Relaxed structures: TiAuAl

Films of TiAuAl with (110) faces were cut to different thicknesses. Each has the bulk's composition, and bare surfaces. The in-plane lattice was held at the bulk's, and all atoms relaxed.

The (110) surface of TiAuAl (F-43m), 6.4 Å film, relaxed in r2SCAN:
9
Lattice="6.0682 0 0 0 4.2909 0 0 0 17.2705" pbc="T T F"
Ti 3.099 2.145 6.512
Au 4.536 0 6.57
Al 5.905 2.145 6.642
Ti 0.112 0 8.635
Al 3.071 0 8.635
Au 1.594 2.145 8.635
Al 5.905 2.145 10.628
Au 4.536 0 10.7
Ti 3.099 2.145 10.758

The (110) surface of TiAuAl (F-43m), 6.4 Å film, relaxed in PBEsol:
9
Lattice="6.0394 0 0 0 4.2705 0 0 0 17.2705" pbc="T T F"
Ti 3.079 2.135 6.521
Au 4.512 0 6.565
Al 5.879 2.135 6.663
Ti 0.109 0 8.635
Al 3.065 0 8.635
Au 1.592 2.135 8.635
Al 5.879 2.135 10.607
Au 4.512 0 10.706
Ti 3.079 2.135 10.749

The (110) surface of TiAuAl (F-43m), 8.5 Å film, relaxed in r2SCAN:
12
Lattice="6.0682 0 0 0 4.2909 0 0 0 19.4058" pbc="T T F"
Ti 3.085 2.145 6.498
Au 4.515 0 6.573
Al 5.875 2.145 6.686
Ti 0.083 0 8.642
Al 3.069 0 8.638
Au 1.578 2.145 8.62
Au 4.612 0 10.786
Al 0.035 2.145 10.768
Ti 3.117 2.145 10.763
Al 2.841 0 12.719
Au 1.48 2.145 12.832
Ti 0.05 0 12.908

The (110) surface of TiAuAl (F-43m), 8.5 Å film, relaxed in PBEsol:
12
Lattice="6.0394 0 0 0 4.2705 0 0 0 19.4058" pbc="T T F"
Ti 3.061 2.135 6.516
Au 4.488 0 6.572
Al 5.85 2.135 6.7
Ti 0.082 0 8.644
Al 3.062 0 8.648
Au 1.575 2.135 8.628
Au 4.595 0 10.778
Al 0.042 2.135 10.758
Ti 3.102 2.135 10.762
Al 2.831 0 12.706
Au 1.468 2.135 12.834
Ti 0.041 0 12.89

The (110) surface of TiAuAl (F-43m), 10.7 Å film, relaxed in r2SCAN:
15
Lattice="6.0682 0 0 0 4.2909 0 0 0 21.541" pbc="T T F"
Ti 3.072 2.145 6.491
Au 4.502 0 6.564
Al 5.863 2.145 6.676
Ti 0.071 0 8.63
Al 3.064 0 8.641
Au 1.568 2.145 8.619
Au 4.594 0 10.771
Al 0.036 2.145 10.771
Ti 3.084 2.145 10.771
Ti 0.071 0 12.911
Al 3.064 0 12.9
Au 1.568 2.145 12.922
Al 5.863 2.145 14.865
Au 4.502 0 14.977
Ti 3.072 2.145 15.05

The (110) surface of TiAuAl (F-43m), 10.7 Å film, relaxed in PBEsol:
15
Lattice="6.0394 0 0 0 4.2705 0 0 0 21.541" pbc="T T F"
Ti 3.047 2.135 6.513
Au 4.474 0 6.568
Al 5.834 2.135 6.7
Ti 0.07 0 8.639
Au 1.564 2.135 8.63
Al 3.056 0 8.655
Au 4.579 0 10.771
Al 0.043 2.135 10.771
Ti 3.076 2.135 10.771
Ti 0.07 0 12.902
Al 3.056 0 12.886
Au 1.564 2.135 12.911
Al 5.834 2.135 14.841
Au 4.474 0 14.973
Ti 3.047 2.135 15.028

The (110) surface of TiAuAl (F-43m), 12.8 Å film, relaxed in r2SCAN:
18
Lattice="6.0682 0 0 0 4.2909 0 0 0 23.6763" pbc="T T F"
Ti 3.062 2.145 6.489
Au 4.492 0 6.561
Al 5.857 2.145 6.664
Ti 0.062 0 8.625
Al 3.057 0 8.64
Au 1.557 2.145 8.614
Au 4.591 0 10.771
Al 0.034 2.145 10.776
Ti 3.077 2.145 10.759
Ti 0.042 0 12.917
Al 3.068 0 12.901
Au 1.557 2.145 12.905
Al 0.023 2.145 15.036
Au 4.592 0 15.063
Ti 3.096 2.145 15.051
Al 2.823 0 17.012
Au 1.458 2.145 17.115
Ti 0.028 0 17.187

The (110) surface of TiAuAl (F-43m), 12.8 Å film, relaxed in PBEsol:
18
Lattice="6.0394 0 0 0 4.2705 0 0 0 23.6763" pbc="T T F"
Ti 3.039 2.135 6.515
Au 4.462 0 6.569
Al 5.825 2.135 6.699
Ti 0.059 0 8.638
Au 1.553 2.135 8.63
Al 3.047 0 8.658
Au 4.575 0 10.776
Al 0.04 2.135 10.78
Ti 3.067 2.135 10.764
Ti 0.048 0 12.912
Al 3.059 0 12.897
Au 1.556 2.135 12.9
Au 4.572 0 15.047
Al 0.027 2.135 15.019
Ti 3.079 2.135 15.039
Al 2.805 0 16.977
Au 1.443 2.135 17.107
Ti 0.019 0 17.161
